Relaxed structures from a DFT study of N on O's site in HfO2 (P21/c)

They can include metastable forms and reference structures, such as a clean host or a free molecule. Learned potentials proposed many of the starting structures, and made any amorphous part.

A periodic cell (Hf24NO47, charge -1), relaxed in r2SCAN:
72
Lattice="5.9776 -5.1817 -5.2301 5.9776 5.1817 -5.2301 3.3847 0 10.4407" pbc="T T T"
O 8.476 0.852 -7.029
Hf 10.21 -0.217 -6.761
Hf 7.315 -2.816 -6.332
Hf 7.312 2.36 -6.296
O 9.04 -1.737 -6.05
O 10.839 1.255 -5.355
O 6.242 -1.257 -5.168
O 11.346 -1.253 -5.121
O 6.22 3.925 -5.109
O 8.055 -3.459 -4.432
O 8.033 1.73 -4.414
Hf 9.772 -2.373 -4.156
Hf 9.748 2.798 -4.144
Hf 6.833 0.155 -3.674
Hf 11.993 0.231 -3.717
O 8.619 -0.856 -3.443
O 5.284 -3.905 -2.749
O 10.428 1.34 -2.739
O 5.292 1.363 -2.726
N 5.791 -1.343 -2.527
O 10.916 -1.337 -2.511
O 5.803 3.843 -2.499
O 7.617 -4.301 -1.824
O 2.498 0.872 -1.825
O 7.634 0.884 -1.808
O 12.729 0.867 -1.81
Hf 4.257 -0.252 -1.553
Hf 9.338 -0.215 -1.543
Hf 14.45 -0.216 -1.54
Hf 6.417 -2.776 -1.13
Hf 6.443 2.366 -1.095
O 3.04 -1.729 -0.806
O 8.177 -1.725 -0.822
O 8.155 3.466 -0.809
O 4.886 1.247 -0.119
O 9.982 1.259 -0.127
O 5.348 -1.266 0.143
O 10.484 -1.25 0.096
O 7.181 -3.449 0.815
O 7.184 1.723 0.807
O 12.294 1.725 0.805
Hf 8.896 -2.374 1.065
Hf 8.901 2.808 1.082
Hf 0.9 0.218 1.524
Hf 6.002 0.213 1.52
Hf 11.131 0.22 1.508
O 2.616 -0.868 1.809
O 7.729 -0.864 1.789
O 12.842 -0.878 1.786
O 7.728 4.317 1.795
O 9.534 -3.849 2.481
O 4.436 1.338 2.488
O 9.555 1.331 2.485
O 4.923 -1.328 2.742
O 10.043 -1.345 2.695
O 10.03 3.84 2.726
O 6.75 0.87 3.41
Hf 3.347 -0.213 3.698
Hf 8.476 -0.221 3.681
Hf 5.59 -2.801 4.148
Hf 5.58 2.375 4.128
O 7.296 -1.71 4.41
O 7.299 3.457 4.402
O 9.134 -3.929 5.093
O 9.103 1.245 5.102
O 4.005 1.26 5.098
O 4.482 -1.254 5.34
O 6.316 1.726 6.017
Hf 8.077 -2.354 6.329
Hf 8.043 2.804 6.302
Hf 5.146 0.218 6.749
O 6.814 -0.889 7.005

A periodic cell (Hf24NO47, charge +1), relaxed in r2SCAN:
72
Lattice="5.9776 -5.1817 -5.2301 5.9776 5.1817 -5.2301 3.3847 0 10.4407" pbc="T T T"
O 8.471 0.866 -7.047
Hf 10.193 -0.213 -6.777
Hf 7.342 -2.787 -6.362
Hf 7.31 2.372 -6.31
O 9.051 -1.748 -6.07
O 10.817 1.273 -5.377
O 6.272 -1.294 -5.194
O 11.322 -1.229 -5.118
O 6.195 3.898 -5.119
O 8.061 -3.488 -4.473
O 8.036 1.734 -4.435
Hf 9.742 -2.349 -4.136
Hf 9.756 2.796 -4.145
Hf 6.802 0.235 -3.724
Hf 11.973 0.216 -3.715
O 8.521 -0.878 -3.436
O 4.221 -0.844 -3.335
O 5.315 -3.905 -2.774
O 10.404 1.332 -2.751
O 5.288 1.426 -2.678
N 5.528 -1.251 -2.606
O 10.872 -1.32 -2.518
O 5.801 3.878 -2.505
O 2.477 0.826 -1.902
O 7.612 -4.287 -1.832
O 7.592 0.895 -1.84
O 12.726 0.879 -1.818
Hf 14.413 -0.263 -1.559
Hf 9.291 -0.197 -1.56
Hf 4.206 -0.126 -1.354
Hf 6.386 -2.821 -1.109
Hf 6.446 2.407 -1.094
O 3.022 -1.686 -0.809
O 8.066 -1.677 -0.838
O 8.173 3.473 -0.816
O 4.88 1.313 -0.055
O 9.977 1.273 -0.136
O 5.351 -1.232 0.15
O 10.42 -1.245 0.077
O 7.142 -3.455 0.761
O 7.198 1.722 0.794
O 12.278 1.753 0.807
Hf 8.84 -2.325 1.04
Hf 8.904 2.796 1.068
Hf 0.924 0.174 1.513
Hf 11.098 0.212 1.508
Hf 6.008 0.244 1.552
O 2.625 -0.872 1.809
O 7.703 -0.859 1.815
O 12.815 -0.879 1.774
O 7.72 4.309 1.79
O 9.5 -3.818 2.441
O 9.543 1.343 2.489
O 4.423 1.354 2.513
O 4.914 -1.331 2.737
O 10.033 -1.331 2.673
O 10.058 3.867 2.699
O 6.745 0.883 3.421
Hf 3.345 -0.203 3.689
Hf 8.47 -0.22 3.693
Hf 5.557 -2.797 4.116
Hf 5.554 2.382 4.126
O 7.275 -1.714 4.412
O 7.261 3.455 4.409
O 9.17 -3.978 5.026
O 9.1 1.243 5.107
O 3.954 1.286 5.104
O 4.518 -1.22 5.348
O 6.306 1.659 6.011
Hf 8.126 -2.578 6.147
Hf 8.021 2.802 6.314
Hf 4.981 0.306 6.717

A periodic cell (Hf24NO47, charge +3), relaxed in r2SCAN:
72
Lattice="5.9776 -5.1817 -5.2301 5.9776 5.1817 -5.2301 3.3847 0 10.4407" pbc="T T T"
O 8.491 0.935 -7.121
Hf 10.132 -0.231 -6.745
Hf 7.284 2.386 -6.355
Hf 7.272 -2.774 -6.244
O 8.933 -1.606 -5.882
O 10.834 1.205 -5.335
O 11.331 -1.29 -5.109
O 6.174 3.918 -5.11
O 6.162 -1.252 -4.991
O 8.122 1.626 -4.552
O 8.101 -3.561 -4.468
Hf 9.816 -2.468 -4.158
Hf 9.749 2.827 -4.191
Hf 6.827 0.366 -3.763
Hf 11.987 0.174 -3.709
O 8.269 -1.165 -3.234
O 10.41 1.326 -2.765
O 5.309 -3.72 -2.718
O 5.31 1.295 -2.701
O 10.776 -1.297 -2.536
O 5.731 3.877 -2.498
N 7.168 -1.409 -2.351
O 7.753 1.099 -1.985
O 12.737 0.893 -1.866
O 7.647 -4.325 -1.825
O 2.492 0.958 -1.835
Hf 14.422 -0.24 -1.534
Hf 9.388 -0.03 -1.514
Hf 4.08 -0.113 -1.45
Hf 6.478 2.419 -1.098
Hf 6.42 -2.982 -1.03
O 7.786 -1.346 -1.025
O 2.945 -1.633 -0.766
O 8.156 3.53 -0.758
O 4.871 1.292 -0.099
O 9.992 1.303 -0.135
O 5.319 -1.272 -0.026
O 10.277 -1.265 0.085
O 7.225 1.67 0.73
O 12.27 1.656 0.711
O 7.243 -3.495 0.761
Hf 8.898 2.821 1.073
Hf 8.944 -2.447 1.2
Hf 0.893 0.198 1.532
Hf 6.05 0.187 1.482
Hf 11.074 0.208 1.519
O 2.566 -0.938 1.84
O 7.728 -0.918 1.769
O 12.744 -0.934 1.847
O 7.685 4.251 1.85
O 9.579 -3.87 2.502
O 4.455 1.313 2.494
O 9.527 1.326 2.472
O 4.931 -1.341 2.652
O 10.047 3.865 2.695
O 10.015 -1.334 2.776
O 6.752 0.895 3.359
Hf 3.382 -0.231 3.683
Hf 8.439 -0.186 3.691
Hf 5.571 -2.789 4.066
Hf 5.544 2.363 4.117
O 7.269 -1.713 4.371
O 7.201 3.514 4.457
O 9.113 -3.929 5.095
O 3.981 1.267 5.118
O 9.094 1.295 5.082
O 4.547 -1.249 5.32
O 6.32 1.667 5.975
Hf 7.944 -2.481 6.187
Hf 7.988 2.828 6.298
Hf 5.162 0.198 6.727
O 7.073 -0.903 7.135

A periodic cell (Hf24NO47, atomic moments summing to 0.7 μB), relaxed in r2SCAN:
72
Lattice="5.9776 -5.1817 -5.2301 5.9776 5.1817 -5.2301 3.3847 0 10.4407" pbc="T T T"
O 8.483 0.868 -7.039
Hf 10.195 -0.221 -6.754
Hf 7.311 -2.821 -6.318
Hf 7.314 2.371 -6.311
O 9.029 -1.73 -6.042
O 10.846 1.238 -5.342
O 6.202 -1.271 -5.098
O 11.343 -1.268 -5.118
O 6.228 3.922 -5.111
O 8.051 -3.461 -4.427
O 8.054 1.751 -4.422
Hf 9.771 -2.376 -4.144
Hf 9.772 2.807 -4.145
Hf 6.875 0.217 -3.72
Hf 11.987 0.201 -3.701
O 8.625 -0.844 -3.451
O 5.302 -3.818 -2.742
O 10.417 1.329 -2.735
O 5.306 1.371 -2.73
O 10.909 -1.344 -2.499
O 5.795 3.87 -2.495
N 5.883 -1.287 -2.425
O 7.618 -4.338 -1.81
O 7.597 0.839 -1.804
O 12.724 0.846 -1.811
O 2.499 0.87 -1.823
Hf 4.225 -0.215 -1.502
Hf 9.329 -0.234 -1.536
Hf 14.449 -0.23 -1.546
Hf 6.454 -2.853 -1.064
Hf 6.441 2.377 -1.095
O 8.181 -1.752 -0.811
O 3.054 -1.721 -0.805
O 8.175 3.438 -0.827
O 9.976 1.238 -0.128
O 4.878 1.257 -0.113
O 5.373 -1.254 0.131
O 10.48 -1.27 0.112
O 7.189 -3.471 0.839
O 7.184 1.722 0.801
O 12.285 1.7 0.775
Hf 8.903 -2.386 1.085
Hf 8.907 2.796 1.075
Hf 0.904 0.211 1.526
Hf 6.016 0.216 1.523
Hf 11.113 0.199 1.516
O 2.626 -0.861 1.797
O 7.741 -0.865 1.792
O 12.843 -0.871 1.792
O 7.734 4.302 1.793
O 9.558 -3.86 2.482
O 4.441 1.33 2.496
O 9.552 1.325 2.484
O 4.929 -1.341 2.729
O 10.045 -1.342 2.728
O 10.048 3.838 2.717
O 6.752 0.857 3.417
Hf 3.367 -0.227 3.697
Hf 8.469 -0.221 3.688
Hf 5.56 -2.826 4.116
Hf 5.579 2.365 4.137
O 7.292 -1.748 4.381
O 7.303 3.445 4.404
O 9.124 -3.941 5.089
O 4.015 1.239 5.109
O 9.125 1.249 5.091
O 4.505 -1.273 5.338
O 6.328 1.712 6.023
Hf 8.001 -2.412 6.251
Hf 8.043 2.81 6.302
Hf 5.158 0.207 6.743
O 6.895 -0.894 7.02

A periodic cell (Hf24NO47, charge +2, atomic moments summing to 0.8 μB), relaxed in r2SCAN:
72
Lattice="5.9776 -5.1817 -5.2301 5.9776 5.1817 -5.2301 3.3847 0 10.4407" pbc="T T T"
O 8.486 0.892 -7.052
Hf 10.192 -0.206 -6.777
Hf 7.343 -2.763 -6.354
Hf 7.308 2.396 -6.33
O 9.046 -1.723 -6.051
O 10.827 1.266 -5.357
O 6.255 -1.274 -5.156
O 11.329 -1.236 -5.117
O 6.2 3.898 -5.117
O 8.069 -3.492 -4.472
O 8.061 1.737 -4.448
Hf 9.794 2.812 -4.151
Hf 9.749 -2.35 -4.125
Hf 6.892 0.295 -3.751
Hf 11.969 0.196 -3.702
O 8.513 -0.89 -3.417
O 4.013 -0.963 -3.265
O 5.354 -3.848 -2.756
N 5.252 -1.246 -2.703
O 10.399 1.331 -2.745
O 5.286 1.359 -2.688
O 10.872 -1.319 -2.511
O 5.792 3.861 -2.51
O 2.454 0.869 -1.9
O 7.626 -4.318 -1.817
O 7.584 0.878 -1.846
O 12.728 0.873 -1.821
Hf 14.411 -0.27 -1.566
Hf 9.304 -0.198 -1.542
Hf 4.14 -0.055 -1.307
Hf 6.454 2.413 -1.089
Hf 6.448 -2.871 -1.044
O 3.01 -1.651 -0.783
O 8.076 -1.682 -0.829
O 8.183 3.459 -0.828
O 9.978 1.267 -0.135
O 4.879 1.334 -0.039
O 5.367 -1.223 0.109
O 10.428 -1.25 0.086
O 7.164 -3.476 0.77
O 7.204 1.721 0.783
O 12.281 1.737 0.78
Hf 8.861 -2.321 1.059
Hf 8.909 2.795 1.059
Hf 0.94 0.168 1.518
Hf 6.026 0.246 1.55
Hf 11.106 0.215 1.512
O 2.635 -0.877 1.808
O 7.717 -0.852 1.807
O 12.824 -0.875 1.78
O 7.722 4.299 1.79
O 9.495 -3.807 2.443
O 4.431 1.35 2.517
O 9.55 1.352 2.487
O 4.932 -1.337 2.712
O 10.041 -1.314 2.69
O 10.069 3.878 2.69
O 6.755 0.89 3.412
Hf 3.368 -0.214 3.687
Hf 8.474 -0.2 3.689
Hf 5.552 -2.804 4.103
Hf 5.557 2.377 4.129
O 7.281 -1.715 4.383
O 7.264 3.453 4.419
O 9.182 -3.989 5.018
O 3.957 1.284 5.106
O 9.12 1.261 5.1
O 4.523 -1.222 5.334
O 6.318 1.641 6.008
Hf 8.124 -2.613 6.072
Hf 8.018 2.799 6.309
Hf 4.968 0.311 6.709

A periodic cell (Hf24NO47, charge +5), relaxed in r2SCAN:
72
Lattice="5.9776 -5.1817 -5.2301 5.9776 5.1817 -5.2301 3.3847 0 10.4407" pbc="T T T"
O 8.454 0.777 -6.996
Hf 10.165 -0.269 -6.746
Hf 7.321 2.365 -6.363
Hf 7.297 -2.757 -6.35
O 9.05 -1.756 -6.022
O 10.866 1.174 -5.318
O 6.253 3.936 -5.161
O 11.389 -1.292 -5.109
O 6.267 -1.359 -5.04
O 8.224 -3.681 -4.58
O 8.107 1.76 -4.464
Hf 9.896 -2.367 -4.11
Hf 9.884 2.646 -4.148
Hf 7.135 0.193 -3.874
Hf 12.029 0.14 -3.658
O 8.611 -0.99 -3.404
O 3.985 -0.641 -3.4
N 4.991 0.062 -3.076
O 5.437 -3.602 -2.706
O 10.41 1.253 -2.71
O 4.785 1.225 -2.629
O 10.907 -1.346 -2.481
O 5.8 3.761 -2.545
O 7.445 0.798 -1.952
O 7.642 -4.397 -1.825
O 2.359 0.793 -1.824
O 12.766 0.874 -1.795
Hf 9.327 -0.238 -1.496
Hf 6.547 2.39 -1.024
Hf 6.493 -2.904 -0.946
O 3.089 -1.846 -0.932
O 8.25 3.409 -0.892
O 8.087 -1.697 -0.798
Hf 3.417 0.007 -0.363
O 9.974 1.234 -0.133
O 4.935 1.297 -0.057
O 5.321 -1.271 0.103
O 10.447 -1.278 0.1
O 7.209 -3.523 0.812
O 7.267 1.679 0.77
O 12.216 1.785 0.845
Hf 8.907 -2.362 1.086
Hf 8.972 2.78 1.07
O 2.742 -0.789 1.517
Hf 6.103 0.181 1.531
Hf 11.094 0.186 1.524
Hf 0.86 0.173 1.596
O 7.754 -0.902 1.838
O 12.896 -0.788 1.751
O 7.758 4.259 1.796
O 9.521 -3.837 2.457
O 4.475 1.302 2.496
O 9.555 1.327 2.503
O 4.918 -1.395 2.702
O 10.058 -1.329 2.725
O 10.1 3.848 2.661
O 6.777 0.867 3.409
Hf 8.496 4.939 3.635
Hf 3.434 -0.215 3.682
Hf 8.472 -0.196 3.707
Hf 5.543 -2.826 4.105
Hf 5.572 2.349 4.118
O 7.273 -1.701 4.428
O 7.286 3.468 4.391
O 9.153 -3.965 5.106
O 3.99 1.248 5.098
O 9.14 1.235 5.166
O 4.55 -1.232 5.324
O 6.324 1.689 6.012
Hf 8.029 -2.617 6.091
Hf 7.993 2.885 6.177
Hf 5.033 0.275 6.71

A periodic cell (Hf24NO47, charge +4, atomic moments summing to 0.8 μB), relaxed in r2SCAN:
72
Lattice="5.9776 -5.1817 -5.2301 5.9776 5.1817 -5.2301 3.3847 0 10.4407" pbc="T T T"
O 8.484 0.942 -7.101
Hf 10.114 -0.249 -6.749
Hf 7.281 2.413 -6.367
Hf 7.264 -2.766 -6.233
O 8.927 -1.6 -5.866
O 10.791 1.178 -5.3
O 11.349 -1.303 -5.122
O 6.169 3.932 -5.116
O 6.158 -1.231 -4.967
O 8.097 1.666 -4.516
O 8.096 -3.541 -4.446
Hf 9.848 -2.487 -4.183
Hf 9.743 2.853 -4.181
Hf 6.794 0.41 -3.816
Hf 11.987 0.16 -3.688
O 8.274 -1.127 -3.269
O 5.292 -3.699 -2.698
O 5.305 1.297 -2.72
O 10.389 1.344 -2.747
O 10.771 -1.293 -2.542
O 5.722 3.873 -2.507
N 7.401 -1.597 -2.347
O 7.675 0.94 -1.933
O 12.718 0.894 -1.855
O 7.597 -4.352 -1.792
O 2.483 0.977 -1.835
Hf 14.42 -0.225 -1.53
Hf 4.056 -0.1 -1.459
Hf 9.441 0.009 -1.496
O 7.995 -1.587 -1.136
Hf 6.482 2.415 -1.104
Hf 6.33 -3.029 -0.973
O 2.958 -1.628 -0.755
O 8.179 3.481 -0.801
O 5.373 -1.287 -0.077
O 4.875 1.279 -0.1
O 9.997 1.326 -0.121
O 10.29 -1.245 0.098
O 7.218 1.688 0.734
O 12.261 1.668 0.713
O 7.214 -3.489 0.78
Hf 8.896 2.829 1.071
Hf 8.948 -2.448 1.206
Hf 0.883 0.205 1.54
Hf 6.056 0.198 1.488
Hf 11.07 0.217 1.53
O 7.735 -0.901 1.738
O 2.567 -0.912 1.831
O 7.692 4.266 1.841
O 12.729 -0.933 1.857
O 9.568 -3.864 2.511
O 4.446 1.32 2.502
O 9.525 1.34 2.471
O 4.932 -1.328 2.631
O 10.05 3.877 2.691
O 10.004 -1.33 2.786
O 6.751 0.905 3.348
Hf 3.367 -0.214 3.681
Hf 8.437 -0.172 3.678
Hf 5.575 -2.758 4.066
Hf 5.54 2.368 4.122
O 7.275 -1.702 4.364
O 7.192 3.528 4.454
O 9.108 -3.915 5.108
O 3.966 1.283 5.123
O 9.093 1.315 5.064
O 4.541 -1.228 5.309
O 6.32 1.666 5.965
Hf 7.929 -2.476 6.187
Hf 7.973 2.847 6.288
Hf 5.148 0.212 6.722
O 7.071 -0.894 7.138

A periodic cell (Hf24NO47, charge -1), relaxed in r2SCAN:
72
Lattice="5.9776 -5.1817 -5.2301 5.9776 5.1817 -5.2301 3.3847 0 10.4407" pbc="T T T"
O 8.467 0.856 -7.032
Hf 10.21 -0.209 -6.767
Hf 7.311 -2.815 -6.325
Hf 7.303 2.376 -6.311
O 9.028 -1.716 -6.049
O 10.838 1.249 -5.342
O 6.227 -1.258 -5.122
O 11.343 -1.257 -5.118
O 6.214 3.913 -5.118
O 8.066 -3.462 -4.465
O 8.048 1.716 -4.426
Hf 9.769 -2.374 -4.156
Hf 9.783 2.804 -4.153
Hf 6.873 0.209 -3.709
Hf 11.993 0.222 -3.711
O 8.591 -0.879 -3.427
O 5.22 -3.847 -2.756
O 5.304 1.322 -2.743
O 10.411 1.329 -2.737
O 5.792 -1.341 -2.516
O 10.904 -1.337 -2.506
O 5.771 3.82 -2.505
N 7.596 -4.319 -1.799
O 2.506 0.865 -1.817
O 7.611 0.86 -1.818
O 12.719 0.856 -1.804
Hf 4.226 -0.225 -1.535
Hf 9.333 -0.222 -1.533
Hf 14.452 -0.215 -1.53
Hf 6.456 -2.844 -1.109
Hf 6.442 2.368 -1.096
O 3.051 -1.737 -0.827
O 8.156 -1.695 -0.791
O 8.177 3.413 -0.822
O 9.976 1.248 -0.127
O 4.868 1.265 -0.134
O 10.482 -1.255 0.104
O 5.329 -1.221 0.115
O 7.175 1.725 0.806
O 12.28 1.731 0.792
O 7.151 -3.411 0.856
Hf 8.895 -2.37 1.074
Hf 8.901 2.807 1.074
Hf 6.003 0.21 1.52
Hf 11.125 0.217 1.512
Hf 0.929 0.245 1.582
O 2.626 -0.892 1.777
O 12.834 -0.872 1.779
O 7.74 -0.849 1.796
O 7.736 4.324 1.788
O 9.551 -3.85 2.482
O 4.457 1.34 2.479
O 9.549 1.338 2.484
O 4.952 -1.35 2.706
O 10.039 -1.339 2.71
O 10.039 3.848 2.721
O 6.753 0.864 3.421
Hf 3.305 -0.197 3.68
Hf 8.47 -0.219 3.687
Hf 5.564 -2.802 4.124
Hf 5.576 2.367 4.131
O 7.295 -1.728 4.394
O 7.294 3.456 4.399
O 9.117 -3.914 5.087
O 9.117 1.248 5.095
O 4.019 1.261 5.111
O 4.498 -1.267 5.35
O 6.325 1.718 6.022
Hf 8.034 -2.381 6.293
Hf 8.043 2.811 6.296
Hf 5.144 0.213 6.735
O 6.863 -0.87 7.01

A periodic cell (Hf24NO47, charge +1), relaxed in r2SCAN:
72
Lattice="5.9776 -5.1817 -5.2301 5.9776 5.1817 -5.2301 3.3847 0 10.4407" pbc="T T T"
O 8.454 0.831 -7.038
Hf 10.139 -0.246 -6.717
Hf 7.301 2.365 -6.336
O 8.958 -1.814 -5.915
O 10.849 1.262 -5.379
O 6.259 -1.281 -5.136
O 11.317 -1.246 -5.108
O 6.186 3.867 -5.135
O 8.05 1.717 -4.466
Hf 9.763 2.804 -4.181
Hf 9.825 -2.338 -4.048
Hf 6.887 0.231 -3.721
Hf 12.01 0.239 -3.744
O 8.003 -3.432 -3.569
O 8.632 -0.801 -3.435
O 10.461 1.355 -2.765
O 5.251 -3.878 -2.733
O 5.299 1.343 -2.73
O 5.781 -1.308 -2.531
O 10.915 -1.322 -2.504
O 5.775 3.865 -2.479
N 7.865 -3.976 -2.17
O 7.642 0.946 -1.86
O 12.797 0.943 -1.893
O 2.467 0.884 -1.755
Hf 14.446 -0.228 -1.565
Hf 4.198 -0.195 -1.529
Hf 9.333 -0.174 -1.545
Hf 6.414 -2.769 -1.161
Hf 6.441 2.376 -1.088
O 3.042 -1.731 -0.843
O 8.099 -1.593 -0.797
O 8.108 3.577 -0.804
O 10.011 1.285 -0.156
O 4.854 1.279 -0.11
O 10.466 -1.251 0.084
O 5.345 -1.239 0.088
O 7.259 -3.579 0.598
O 7.223 1.697 0.747
O 12.359 1.669 0.75
Hf 8.887 -2.368 0.992
Hf 8.912 2.827 1.052
Hf 0.787 0.092 1.53
Hf 6.04 0.214 1.489
Hf 11.137 0.223 1.481
O 2.588 -0.907 1.766
O 7.696 -0.939 1.818
O 7.707 4.274 1.825
O 12.803 -0.941 1.854
O 9.539 -3.833 2.432
O 9.568 1.336 2.448
O 4.538 1.341 2.479
O 4.933 -1.317 2.704
O 10.028 -1.326 2.66
O 10.032 3.856 2.707
O 6.805 0.9 3.38
Hf 3.389 -0.215 3.63
Hf 8.464 -0.208 3.672
Hf 10.618 -2.736 3.987
Hf 5.602 -2.794 4.112
Hf 5.594 2.366 4.123
O 7.314 -1.704 4.433
O 7.261 3.51 4.437
O 9.296 -3.934 5.096
O 9.114 1.236 5.087
O 4.034 1.25 5.07
O 4.515 -1.266 5.33
O 6.325 1.687 6.009
Hf 8.05 -2.358 6.305
Hf 8.007 2.773 6.296
Hf 5.133 0.202 6.73
O 6.851 -0.876 7.026

A periodic cell (Hf24NO47, charge +3), relaxed in r2SCAN:
72
Lattice="5.9776 -5.1817 -5.2301 5.9776 5.1817 -5.2301 3.3847 0 10.4407" pbc="T T T"
O 8.431 0.823 -7.015
Hf 10.102 -0.278 -6.721
Hf 7.3 2.371 -6.329
O 8.97 -1.848 -5.923
O 10.729 1.253 -5.314
O 11.344 -1.245 -5.15
O 6.276 -1.266 -5.142
O 6.176 3.913 -5.139
O 7.967 1.821 -4.354
Hf 9.87 -2.336 -4.072
Hf 9.694 2.842 -4.129
Hf 6.888 0.199 -3.718
Hf 12.005 0.222 -3.737
O 8.704 -0.722 -3.521
O 7.966 -3.309 -3.394
O 5.313 -3.917 -2.665
O 5.315 1.343 -2.723
O 10.424 1.348 -2.72
O 5.751 -1.327 -2.533
O 10.965 -1.322 -2.54
O 5.788 3.864 -2.508
N 8.046 -3.544 -1.977
O 12.775 0.917 -1.884
O 7.587 0.749 -1.735
O 2.446 0.875 -1.745
Hf 14.438 -0.225 -1.576
Hf 9.402 -0.13 -1.629
Hf 4.184 -0.161 -1.535
O 8.27 -2.238 -1.279
Hf 6.174 -2.774 -1.095
Hf 6.465 2.371 -1.096
O 8.151 3.554 -0.856
O 3.04 -1.718 -0.795
O 10.024 1.285 -0.153
O 4.855 1.283 -0.104
O 10.328 -1.252 0.022
O 5.337 -1.238 0.088
O 7.173 -3.517 0.622
O 12.368 1.672 0.77
O 7.199 1.758 0.771
Hf 8.894 -2.474 1.016
Hf 8.918 2.82 1.049
Hf 0.753 0.069 1.505
Hf 6.057 0.227 1.476
Hf 11.113 0.214 1.469
O 7.74 -0.915 1.658
O 12.795 -0.936 1.841
O 2.565 -0.734 1.847
O 7.741 4.321 1.785
O 9.519 -3.836 2.443
O 9.562 1.33 2.441
O 4.545 1.348 2.492
O 10.028 -1.341 2.632
O 4.924 -1.326 2.699
O 10.035 3.844 2.707
O 6.792 0.856 3.38
Hf 8.484 -0.191 3.642
Hf 3.482 -0.206 3.697
Hf 10.617 -2.715 3.983
Hf 5.624 -2.795 4.129
Hf 5.607 2.367 4.118
O 7.354 -1.724 4.399
O 7.27 3.487 4.414
O 9.318 -3.911 5.128
O 4.045 1.223 5.114
O 9.114 1.237 5.075
O 4.538 -1.263 5.318
O 6.307 1.709 6.017
Hf 8.055 -2.355 6.284
Hf 8.005 2.758 6.292
Hf 5.152 0.186 6.747
O 6.86 -0.869 7.018

A periodic cell (Hf24NO47, charge +3, atomic moments summing to 1.6 μB), relaxed in r2SCAN:
72
Lattice="5.9776 -5.1817 -5.2301 5.9776 5.1817 -5.2301 3.3847 0 10.4407" pbc="T T T"
O 8.479 0.851 -7.049
Hf 10.141 -0.241 -6.732
Hf 7.298 2.347 -6.347
O 8.974 -1.806 -5.922
O 10.783 1.293 -5.328
O 6.156 3.842 -5.156
O 6.271 -1.305 -5.125
O 11.36 -1.215 -5.147
O 8.008 1.747 -4.428
Hf 9.941 -2.277 -4.114
Hf 9.705 2.797 -4.141
Hf 6.881 0.204 -3.721
Hf 12.015 0.257 -3.735
O 7.998 -3.38 -3.547
O 8.644 -0.84 -3.444
O 5.411 -3.919 -2.654
O 5.296 1.319 -2.732
O 10.45 1.353 -2.742
O 5.758 -1.314 -2.524
O 10.952 -1.301 -2.526
O 5.784 3.828 -2.515
N 7.974 -3.694 -2.304
O 7.646 0.911 -1.856
O 12.819 0.96 -1.918
O 2.463 0.896 -1.759
Hf 9.344 -0.181 -1.555
Hf 14.438 -0.237 -1.586
Hf 4.166 -0.176 -1.536
Hf 6.465 2.35 -1.112
Hf 6.283 -2.663 -1.028
O 3.013 -1.705 -0.788
O 8.082 -1.643 -0.825
O 8.126 3.584 -0.829
O 4.86 1.29 -0.11
O 10.026 1.274 -0.146
O 10.445 -1.27 0.068
O 5.32 -1.24 0.11
O 7.258 -3.598 0.557
O 12.397 1.634 0.748
O 7.22 1.702 0.739
Hf 8.886 -2.38 1.001
Hf 8.911 2.807 1.062
Hf 0.723 -0.037 1.461
Hf 6.046 0.233 1.502
Hf 11.132 0.209 1.474
O 7.675 -0.954 1.805
O 2.555 -0.791 1.829
O 7.71 4.271 1.816
O 12.816 -0.944 1.856
O 9.537 -3.834 2.432
O 9.568 1.323 2.448
O 4.502 1.358 2.475
O 4.927 -1.329 2.717
O 10.022 -1.32 2.654
O 10.031 3.846 2.705
O 6.786 0.895 3.368
Hf 3.503 -0.274 3.703
Hf 8.456 -0.21 3.668
Hf 10.616 -2.723 3.977
Hf 5.623 -2.825 4.126
Hf 5.587 2.382 4.114
O 7.249 3.503 4.433
O 7.318 -1.703 4.457
O 9.327 -3.949 5.121
O 3.997 1.237 5.051
O 9.11 1.218 5.083
O 4.52 -1.273 5.322
O 6.29 1.675 5.996
Hf 8.054 -2.359 6.307
Hf 7.97 2.722 6.284
Hf 5.124 0.188 6.746
O 6.832 -0.899 7.045

A periodic cell (Hf24NO47, atomic moments summing to 0.7 μB), relaxed in r2SCAN:
72
Lattice="5.9776 -5.1817 -5.2301 5.9776 5.1817 -5.2301 3.3847 0 10.4407" pbc="T T T"
O 8.47 0.85 -7.038
Hf 10.196 -0.218 -6.767
Hf 7.302 -2.804 -6.315
Hf 7.307 2.365 -6.321
O 9.027 -1.732 -6.037
O 10.841 1.245 -5.352
O 6.229 -1.265 -5.113
O 11.34 -1.257 -5.121
O 6.224 3.903 -5.125
O 8.054 -3.461 -4.403
O 8.047 1.712 -4.43
Hf 9.77 2.794 -4.151
Hf 9.776 -2.372 -4.145
Hf 6.875 0.211 -3.708
Hf 11.992 0.21 -3.712
O 8.597 -0.869 -3.431
O 5.268 -3.853 -2.741
O 5.307 1.339 -2.734
O 10.415 1.319 -2.738
O 5.787 -1.328 -2.508
O 10.909 -1.347 -2.509
O 5.802 3.853 -2.499
N 7.645 -4.303 -1.793
O 12.73 0.846 -1.812
O 2.495 0.864 -1.797
O 7.618 0.867 -1.809
Hf 4.213 -0.213 -1.53
Hf 9.335 -0.222 -1.54
Hf 14.456 -0.226 -1.544
Hf 6.401 -2.783 -1.089
Hf 6.441 2.374 -1.097
O 3.056 -1.742 -0.827
O 8.155 -1.74 -0.833
O 8.159 3.475 -0.824
O 9.981 1.249 -0.131
O 4.873 1.263 -0.125
O 10.469 -1.264 0.099
O 5.343 -1.235 0.112
O 7.15 -3.428 0.831
O 7.185 1.729 0.795
O 12.295 1.713 0.793
Hf 8.896 -2.388 1.07
Hf 8.91 2.805 1.075
Hf 0.909 0.207 1.517
Hf 6.019 0.215 1.513
Hf 11.122 0.206 1.509
O 2.634 -0.894 1.784
O 7.746 -0.857 1.776
O 12.84 -0.881 1.786
O 7.737 4.313 1.789
O 9.55 -3.851 2.482
O 4.442 1.324 2.492
O 9.552 1.331 2.48
O 4.969 -1.363 2.707
O 10.041 -1.346 2.716
O 10.046 3.839 2.711
O 6.75 0.857 3.412
Hf 3.41 -0.245 3.691
Hf 8.47 -0.224 3.685
Hf 5.589 -2.827 4.127
Hf 5.583 2.367 4.136
O 7.307 -1.739 4.397
O 7.3 3.449 4.401
O 9.126 -3.933 5.092
O 4.03 1.241 5.114
O 9.119 1.241 5.093
O 4.512 -1.275 5.337
O 6.328 1.717 6.027
Hf 8.035 -2.382 6.3
Hf 8.041 2.803 6.294
Hf 5.149 0.211 6.743
O 6.868 -0.868 7.014
